Relaxed structures: Fe3Pt2Pd

Films of Fe3Pt2Pd were cut with (110) or (101) faces. Each has the bulk's composition, and bare surfaces. Indices refer to the conventional cell of the ordered crystal (P4/mmm). On the tetragonal axes of the simpler crystal in which Pd and Pt aren't told apart, (110) is of the type {110} and (101) is of the type {301}. The in-plane lattice was held at the bulk's, and all atoms relaxed.

The (110) surface of Fe3Pt2Pd (P4/mmm), 7.6 Å film, spin-polarized, relaxed in PBEsol:
24
Lattice="11.1191 0 0 0 3.7956 0 0 0 18.6934" pbc="T T F"
Pd 0 0 6.488
Pt 3.695 0 6.529
Pt 7.424 0 6.529
Fe 1.896 1.898 6.613
Fe 5.56 1.898 6.562
Fe 9.223 1.898 6.613
Fe 1.837 0 8.369
Fe 5.56 0 8.356
Fe 9.282 0 8.369
Pd 0 1.898 8.385
Pt 3.707 1.898 8.41
Pt 7.412 1.898 8.41
Pd 0 0 10.309
Pt 3.707 0 10.284
Pt 7.412 0 10.284
Fe 1.837 1.898 10.325
Fe 5.56 1.898 10.337
Fe 9.282 1.898 10.325
Fe 1.896 0 12.081
Fe 5.56 0 12.132
Fe 9.223 0 12.081
Pd 0 1.898 12.205
Pt 3.695 1.898 12.165
Pt 7.424 1.898 12.165

The (101) surface of Fe3Pt2Pd (P4/mmm), 10.4 Å film, spin-polarized, relaxed in PBEsol:
24
Lattice="11.4385 0 0 0 2.6839 0 0 0 22.5685" pbc="T T F"
Pt 7.498 1.342 6.616
Fe 1.7 0 6.708
Pd 11.055 1.342 7.341
Fe 5.431 0 7.506
Pt 3.322 1.342 8.131
Fe 8.974 0 8.261
Fe 1.137 0 9.054
Pt 6.919 1.342 9.208
Fe 4.77 0 9.977
Pd 10.455 1.342 9.97
Pt 2.648 1.342 10.789
Fe 8.397 0 10.925
Fe 0.522 0 11.644
Pt 6.272 1.342 11.78
Fe 4.149 0 12.592
Pd 9.903 1.342 12.599
Pt 2 1.342 13.36
Fe 7.782 0 13.514
Fe 11.384 0 14.308
Pt 5.597 1.342 14.438
Fe 3.488 0 15.063
Pd 9.303 1.342 15.227
Fe 7.219 0 15.861
Pt 1.421 1.342 15.953
